Relaxed structures: MgSnCd2Se4

In MgSnCd2Se4 at 12 GPa, every Mg atom was replaced by Ca or Cu. Each began in the structure of MgSnCd2Se4, and the atoms and the lattice relaxed at 12 GPa within its symmetry.

MgSnCd2Se4 (C2/m), at 12 GPa, relaxed in PBE (VASP):
{"group": "C2/m", "cell": {"a": 12.788, "b": 3.892, "c": 6.759, "beta": 100.49}, "sites": [["Cd", "4i", 0.2393, 0.5, 0.2473], ["Mg", "2d", 0, 0.5, 0.5], ["Se", "4i", 0.1212, 0, 0.3929], ["Se", "4i", 0.1293, 0.5, 0.8576], ["Sn", "2a", 0, 0, 0]]}

MgSnCd2Se4 (C2/m), at 12 GPa, relaxed in PBEsol (SIESTA):
{"group": "C2/m", "cell": {"a": 12.672, "b": 3.868, "c": 6.719, "beta": 100.5}, "sites": [["Cd", "4i", 0.2383, 0.5, 0.2467], ["Mg", "2d", 0, 0.5, 0.5], ["Se", "4i", 0.1229, 0, 0.394], ["Se", "4i", 0.1312, 0.5, 0.8575], ["Sn", "2a", 0, 0, 0]]}

CaSnCd2Se4 (C2/m), at 12 GPa, relaxed in PBE (VASP):
{"group": "C2/m", "cell": {"a": 12.793, "b": 3.996, "c": 6.938, "beta": 100.37}, "sites": [["Ca", "2d", 0, 0.5, 0.5], ["Cd", "4i", 0.2481, 0.5, 0.2502], ["Se", "4i", 0.1298, 0, 0.3789], ["Se", "4i", 0.1316, 0.5, 0.8743], ["Sn", "2a", 0, 0, 0]]}

CuSnCd2Se4 (C2/m), at 12 GPa, relaxed in PBE (VASP):
{"group": "C2/m", "cell": {"a": 12.796, "b": 3.819, "c": 6.523, "beta": 99.74}, "sites": [["Cd", "4i", 0.2349, 0.5, 0.2505], ["Cu", "2d", 0, 0.5, 0.5], ["Se", "4i", 0.1137, 0, 0.3946], ["Se", "4i", 0.124, 0.5, 0.8528], ["Sn", "2a", 0, 0, 0]]}

CuSnCd2Se4 (C2/m), at 12 GPa, relaxed in PBEsol (SIESTA):
{"group": "C2/m", "cell": {"a": 12.658, "b": 3.805, "c": 6.457, "beta": 99.51}, "sites": [["Cd", "4i", 0.2333, 0.5, 0.2504], ["Cu", "2d", 0, 0.5, 0.5], ["Se", "4i", 0.1148, 0, 0.3972], ["Se", "4i", 0.1264, 0.5, 0.8511], ["Sn", "2a", 0, 0, 0]]}
